Relaxed structures: La2Pd4Zn3In

One point defect at a time was put into La2Pd4Zn3In: La-on-Pd antisite (site 2 of 3); La interstitial. The perfect cell has 30 atoms. Its lattice was held, and the atoms relaxed.

La2Pd4Zn3In (P-4m2), relaxed in r2SCAN:
{"group": "P-4m2", "cell": {"a": 4.37, "c": 10.57}, "sites": [["In", "1d", 0, 0, 0.5], ["La", "2g", 0, 0.5, 0.7642], ["Pd", "1a", 0, 0, 0], ["Pd", "1b", 0.5, 0.5, 0], ["Pd", "2g", 0, 0.5, 0.3555], ["Zn", "1c", 0.5, 0.5, 0.5], ["Zn", "2g", 0, 0.5, 0.1197]]}

La2Pd4Zn3In (P-4m2), relaxed in PBEsol:
{"group": "P-4m2", "cell": {"a": 4.211, "c": 10.999}, "sites": [["In", "1d", 0, 0, 0.5], ["La", "2g", 0, 0.5, 0.7608], ["Pd", "1a", 0, 0, 0], ["Pd", "1b", 0.5, 0.5, 0], ["Pd", "2g", 0, 0.5, 0.3507], ["Zn", "1c", 0.5, 0.5, 0.5], ["Zn", "2g", 0, 0.5, 0.1249]]}

La2Pd4Zn3In (P-4m2), relaxed in r2SCAN+SOC:
{"group": "P-4m2", "cell": {"a": 4.364, "c": 10.589}, "sites": [["In", "1d", 0, 0, 0.5], ["La", "2g", 0, 0.5, 0.7638], ["Pd", "1a", 0, 0, 0], ["Pd", "1b", 0.5, 0.5, 0], ["Pd", "2g", 0, 0.5, 0.3552], ["Zn", "1c", 0.5, 0.5, 0.5], ["Zn", "2g", 0, 0.5, 0.1199]]}

A neutral La-on-Pd antisite (site 2 of 3) in La2Pd4Zn3In (P-4m2), 30-atom cell, relaxed in r2SCAN:
{"group": "C222", "cell": {"a": 6.18, "b": 18.54, "c": 10.57}, "sites": [["In", "2d", 0, 0, 0.5], ["In", "4h", 0, 0.3168, 0.5], ["La", "2b", 0, 0.5, 0], ["La", "4k", 0.25, 0.25, 0.7769], ["La", "8l", 0.2499, 0.0917, 0.2584], ["Pd", "2a", 0, 0, 0], ["Pd", "4g", 0, 0.1554, 0], ["Pd", "4g", 0, 0.3456, 0], ["Pd", "4k", 0.25, 0.25, 0.3315], ["Pd", "8l", 0.2366, 0.4121, 0.6222], ["Zn", "2c", 0, 0.5, 0.5], ["Zn", "4h", 0, 0.1701, 0.5], ["Zn", "4k", 0.25, 0.25, 0.0946], ["Zn", "8l", 0.2201, 0.0843, 0.8488]]}

A neutral La-on-Pd antisite (site 2 of 3) in La2Pd4Zn3In (P-4m2), 30-atom cell, relaxed in PBEsol:
{"group": "C222", "cell": {"a": 5.955, "b": 17.865, "c": 10.999}, "sites": [["In", "2d", 0, 0, 0.5], ["In", "4h", 0, 0.3181, 0.5], ["La", "2b", 0, 0.5, 0], ["La", "4k", 0.25, 0.25, 0.7777], ["La", "8l", 0.2455, 0.4103, 0.2601], ["Pd", "2a", 0, 0, 0], ["Pd", "4g", 0, 0.1561, 0], ["Pd", "4g", 0, 0.3446, 0], ["Pd", "4k", 0.25, 0.25, 0.3316], ["Pd", "8l", 0.2384, 0.4122, 0.6306], ["Zn", "2c", 0, 0.5, 0.5], ["Zn", "4h", 0, 0.1683, 0.5], ["Zn", "4k", 0.25, 0.25, 0.1039], ["Zn", "8l", 0.2178, 0.0842, 0.8487]]}

A neutral La-on-Pd antisite (site 2 of 3) in La2Pd4Zn3In (P-4m2), 30-atom cell, relaxed in r2SCAN+SOC:
{"group": "C222", "cell": {"a": 6.171, "b": 18.514, "c": 10.589}, "sites": [["In", "2d", 0, 0, 0.5], ["In", "4h", 0, 0.3168, 0.5], ["La", "2b", 0, 0.5, 0], ["La", "4k", 0.25, 0.25, 0.7768], ["La", "8l", 0.25, 0.4084, 0.2586], ["Pd", "2a", 0, 0, 0], ["Pd", "4g", 0, 0.1554, 0], ["Pd", "4g", 0, 0.3456, 0], ["Pd", "4k", 0.25, 0.25, 0.3314], ["Pd", "8l", 0.2366, 0.4121, 0.6224], ["Zn", "2c", 0, 0.5, 0.5], ["Zn", "4h", 0, 0.17, 0.5], ["Zn", "4k", 0.25, 0.25, 0.095], ["Zn", "8l", 0.22, 0.0842, 0.8487]]}

A neutral La interstitial in La2Pd4Zn3In (P-4m2), 30-atom cell, relaxed in r2SCAN:
31
Lattice="4.37 4.37 0 -8.7401 4.37 0 0 0 10.5698" pbc="T T T"
Pd -4.37 4.37 0.096
Pd -2.185 6.555 0.117
Zn -2.146 4.308 1.209
Zn -6.594 4.432 1.209
La 0 2.185 1.474
Zn 2.185 4.37 1.528
La 0.03 6.495 2.466
La -4.4 6.615 2.466
Pd -1.977 4.326 3.695
Pd -6.763 4.414 3.695
Pd 2.185 4.37 4.076
La 0 2.185 4.23
In -4.37 4.37 4.871
Zn -2.185 6.555 5.118
In -0.093 4.868 5.641
In -4.277 8.242 5.641
Zn -2.482 2.375 5.661
Zn -6.258 6.365 5.661
Pd 0 2.185 6.833
Pd -4.638 2.782 6.954
Pd -4.103 5.958 6.954
La 2.185 4.37 7.988
La -2.106 4.316 8.264
La -6.634 4.424 8.264
Zn 0 2.185 9.218
Zn -4.474 2.282 9.31
Zn -4.266 6.458 9.31
Pd -2.291 2.045 10.454
Pd 2.291 2.325 10.454
Pd 4.232 4.262 10.459
Pd 0.138 4.478 10.459

A neutral La interstitial in La2Pd4Zn3In (P-4m2), 30-atom cell, relaxed in PBEsol:
31
Lattice="4.2108 4.2108 0 -8.4216 4.2108 0 0 0 10.9986" pbc="T T T"
Pd -4.211 4.211 0.043
Pd -2.105 6.316 0.038
Zn -6.307 4.218 1.358
Zn -2.114 4.203 1.358
La 0 2.105 1.583
Zn 2.105 4.211 1.551
La 0.039 6.26 2.619
La -4.25 6.372 2.619
Pd -6.561 4.246 3.822
Pd -1.86 4.175 3.822
Pd 2.105 4.211 4.126
La 0 2.105 4.345
In -4.211 4.211 5.059
Zn -2.105 6.316 5.317
Zn -2.339 2.332 5.948
In -0.052 4.669 5.893
Zn -6.082 6.09 5.948
In -4.158 7.964 5.893
Pd 0 2.105 7.147
Pd -4.498 2.728 7.218
Pd -3.923 5.693 7.218
La 2.105 4.211 8.354
La -1.985 4.151 8.568
La -6.437 4.271 8.568
Zn 0 2.105 9.62
Zn -4.284 2.196 9.559
Zn -4.137 6.226 9.559
Pd -2.225 2.041 10.915
Pd 0.066 4.343 10.92
Pd -6.197 6.381 10.915
Pd -4.277 8.289 10.92

A neutral La interstitial in La2Pd4Zn3In (P-4m2), 30-atom cell, relaxed in r2SCAN+SOC:
31
Lattice="4.3639 4.3639 0 -8.7277 4.3639 0 0 0 10.5887" pbc="T T T"
Pd -4.364 4.364 0.094
Pd -2.182 6.546 0.114
Zn -2.143 4.303 1.214
Zn -6.584 4.425 1.214
La 0 2.182 1.477
Zn 2.182 4.364 1.533
La 0.031 6.486 2.474
La -4.395 6.605 2.474
Pd -1.974 4.32 3.699
Pd -6.754 4.408 3.699
Pd 2.182 4.364 4.082
La 0 2.182 4.235
In -4.364 4.364 4.882
Zn -2.182 6.546 5.127
Zn -2.477 2.374 5.672
In -0.093 4.861 5.651
Zn -6.251 6.354 5.672
In -4.271 8.231 5.651
Pd 0 2.182 6.845
Pd -4.63 2.779 6.967
Pd -4.097 5.949 6.967
La 2.182 4.364 8
La -2.1 4.31 8.278
La -6.627 4.418 8.278
Zn 0 2.182 9.235
Zn -4.467 2.278 9.322
Zn -4.261 6.45 9.322
Pd -2.288 2.043 10.474
Pd 2.288 2.321 10.474
Pd 4.226 4.256 10.478
Pd 0.138 4.472 10.478
